Monoclinic FeCo3Pt3 from first principles

This crystal was built from FeCo3Ni3 (Cm; itself made from Ni by substitution) by replacing Ni by Pt.

The geometry is from PBEsol (420 eV cutoff) under symmetry constraints. Single-point runs followed with the hybrid HSE06. Values from the machine-learned potential MACE-MPA-0 follow a separate relaxation.

Computing times, on virtual CPUs of a shared AMD EPYC server
Method | k-points | One run
PBEsol | 15×15×7 | 4.3 min on 6 CPUs
r2SCAN | 15×15×7 | 6.6 min on 4 CPUs
HISS | 12×12×6 | 3.9 min on 16 CPUs
HSE06 | 12×12×6 | 3.9 min on 16 CPUs
MACE-MPA-0 | n/a | under 1 s on 1 CPU
PBEsol+DMFT (w2dynamics) | 14×14×6 | not given
One run is the wall time to compute the 7-atom cell from scratch, at fixed geometry with those k-points, plus any analysis of its bands, orbitals and charges, which differs between methods. DMFT's k-points and times are for primitive cells, which can have fewer atoms, and one run covers its bands and all the iterations of its loop.

HSE06 tends to make a metal's bands too wide and its moments too large, so a GGA is often nearer to measurement. The density of states is a broadened average over interpolated bands, and can be 20% or more from the value at the Fermi level itself. Bulk FeCo3Pt3 was computed with parallel spins. At its relaxed geometry under PBEsol, the lower of two antiparallel starts ends within 15 meV per magnetic atom, so the true order is left open.

data_FeCo3Pt3
_symmetry_space_group_name_H-M 'Cm'
_symmetry_Int_Tables_number 8
_cell_length_a 11.154
_cell_length_b 2.66
_cell_length_c 6.431
_cell_angle_alpha 90
_cell_angle_beta 110.89
_cell_angle_gamma 90
loop_
_atom_site_label
_atom_site_fract_x
_atom_site_fract_y
_atom_site_fract_z
Fe1 0.861 0 0.5634
Co1 0.5616 0 0.6978
Co2 0.4237 0 0.2931
Co3 0.7254 0 0.1603
Pt1 0.0077 0 0.9939
Pt2 0.2785 0 0.8634
Pt3 0.142 0 0.4281

At 0 K, MACE-MPA-0 finds no imaginary vibration in a supercell of 28 atoms.

Property | PBEsol | HSE06 | MACE-MPA-0
Formation energy (eV/atom) | −0.065 | n/a | −0.092
Spin moment per atom (μB) | 1.28 | 1.51 | n/a
Volume per atom (Å³) | 12.73 | n/a | 13.38
Bulk modulus (GPa) | n/a | n/a | 220
Density of states at E_F (states/eV per atom) | 0.95 | 0.31 | n/a

It has no band gap in PBEsol, and the states at the Fermi level are mainly Co d and Pt d. It has none in HISS or HSE06 either. Dynamical mean-field theory (PBEsol+DMFT in w2dynamics; U = 7.3 eV and J = 0.88 eV on Co d; U = 6.6 eV and J = 0.82 eV on Fe d) describes the paramagnet at 600 K. Such results depend on U and J. The paramagnet is a metal whose carriers scatter off the localised d electrons of Fe, so no mass enhancement is given. It has unscreened d moments of up to 2.4 μB.